Relaxed structures: Zr3AlN

One point defect at a time was put into Zr3AlN: Zr vacancy (15-fold site); Al-on-Zr antisite (15-fold site). The perfect cell has 30 atoms. Its lattice was held, and the atoms relaxed.

A neutral Zr vacancy (15-fold site) in Zr3AlN (Cmcm), 30-atom cell, relaxed in PBE (VASP):
29
Lattice="-6.9681 3.2349 0 -4.1435 -6.4692 0 0 0 9.0151" pbc="T T T"
N -6.024 0.001 0.005
Zr -4.165 -1.233 0.363
Zr -5.117 2.04 0.363
Zr -5.579 -3.352 2.221
Al -2.27 -2.544 2.23
Al -8.366 -2.306 2.23
Zr -0.48 -0.166 2.221
Al -3.193 0.825 2.237
Zr -6.454 -0.124 2.27
Zr -4.117 -1.231 4.104
Zr -5.076 2.064 4.104
Zr -3.224 -4.447 4.212
N -4.144 -6.466 4.537
N -5.083 -3.237 4.537
N -5.994 0.01 4.506
Zr -6.016 -5.26 4.887
Zr -6.943 -2.015 4.885
Zr -7.881 1.209 4.885
Al -8.846 -0.821 6.718
Al -7.885 -4.059 6.773
Zr -10.601 -3.115 6.81
Zr -4.59 -3.061 6.81
Al -2.804 -0.807 6.773
Zr -5.532 0.144 6.757
Zr -7.017 -1.978 8.617
Zr -7.924 1.138 8.617
Zr -5.902 -5.227 8.669
N -5.206 -3.166 9.005
N -7.033 3.113 9.005

A neutral Al-on-Zr antisite (15-fold site) in Zr3AlN (Cmcm), 30-atom cell, relaxed in PBE (VASP):
30
Lattice="-6.9681 3.2349 0 -4.1435 -6.4692 0 0 0 9.0151" pbc="T T T"
N -6.046 -0.005 0.017
Al -3.075 -4.404 0.344
Zr -4.16 -1.237 0.354
Zr -5.115 2.046 0.354
Zr -5.52 -3.405 2.216
Al -8.322 -2.415 2.237
Al -2.291 -2.429 2.237
Zr -0.459 -0.089 2.216
Al -3.207 0.821 2.242
Zr -6.474 -0.13 2.265
Zr -4.153 -1.218 4.122
Zr -5.099 2.033 4.122
Zr -3.206 -4.442 4.175
N -5.087 -3.231 4.527
N -6.038 -0.003 4.518
N -6.967 3.231 4.527
Zr -6.017 -5.26 4.884
Zr -6.968 -2.042 4.895
Zr -7.917 1.218 4.895
Al -7.899 -4.081 6.765
Zr -10.606 -3.078 6.793
Zr -4.575 -3.096 6.793
Al -8.83 -0.816 6.752
Al -2.829 -0.796 6.765
Zr -5.576 0.131 6.77
Zr -5.965 -5.245 8.633
Zr -7.014 -2.035 8.647
Zr -7.952 1.188 8.647
N -5.137 -3.201 9.011
N -6.994 3.178 9.011
